Mo3CrN4 (C2/m)

The starting structure is that of MoN (P6_3/mmc), with 1/4 of the Mo replaced by Cr in one ordered arrangement.

How was it computed?
We optimised the atoms and lattice with plane-wave PBEsol, keeping the symmetry. We then ran r2SCAN+rVV10 on the result. For comparison we relaxed it with the machine-learned potential PET-OMat-S.

Computing times, on virtual CPUs of a shared Intel Xeon (Granite Rapids) server
Method | k-points | One run
PBEsol | 10×6×3 | 2.2 min on 6 CPUs
r2SCAN+rVV10 | 10×6×3 | 2 min on 4 CPUs
HSE06 | 6×3×2 | 3.4 min on 6 CPUs
PET-OMat-S | n/a | under 1 s on 1 CPU
One run is the wall time to compute the 16-atom cell from scratch, at fixed geometry with those k-points, plus any analysis of its bands, orbitals and charges, which differs between methods.

To within 0.02 Å, the relaxed crystal has the higher symmetry P-3m1. A machine-learned potential finds that this structure, once disturbed, distorts and gains at least 9 meV per atom. In a test of crystals so near a higher symmetry, about one in twenty had stopped over 1 meV per atom short of its minimum. The density of states is a broadened average over interpolated bands, and can be 20% or more from the value at the Fermi level itself. Bulk Mo3CrN4 was computed with one antiparallel order, which can lower its symmetry. At its relaxed geometry under PBEsol, the parallel order ends about 40 meV per magnetic atom higher, and no other order was tried.

Where are the atoms?
data_Mo3CrN4
_symmetry_space_group_name_H-M 'C2/m'
_symmetry_Int_Tables_number 12
_cell_length_a 4.86
_cell_length_b 2.802
_cell_length_c 10.992
_cell_angle_alpha 90
_cell_angle_beta 90
_cell_angle_gamma 90
loop_
_atom_site_label
_atom_site_fract_x
_atom_site_fract_y
_atom_site_fract_z
N1 0.6668 0 0.112
N2 0.3336 0 0.3708
Cr1 0 0 0
Mo1 0.0001 0 0.2416
Mo2 0 0 0.5

What does the calculation predict?
Property | Method and value
Formation energy (eV/atom) | PBEsol gives −0.607, PET-OMat-S gives −0.500
Volume per atom (Å³) | PBEsol gives 9.36, PET-OMat-S gives 9.67
Bulk modulus (GPa) | PET-OMat-S gives 302
Density of states within 0.4 eV of E_F (states/eV per atom) | PBEsol gives 0.54, r2SCAN+rVV10 gives 0.41

It has no band gap in PBEsol, and the states at the Fermi level are mainly Mo d and Cr d.

What is known of its stability?
At 0 K, PET-OMat-S finds it unstable, with imaginary vibration at the zone centre (down to 144i cm⁻¹).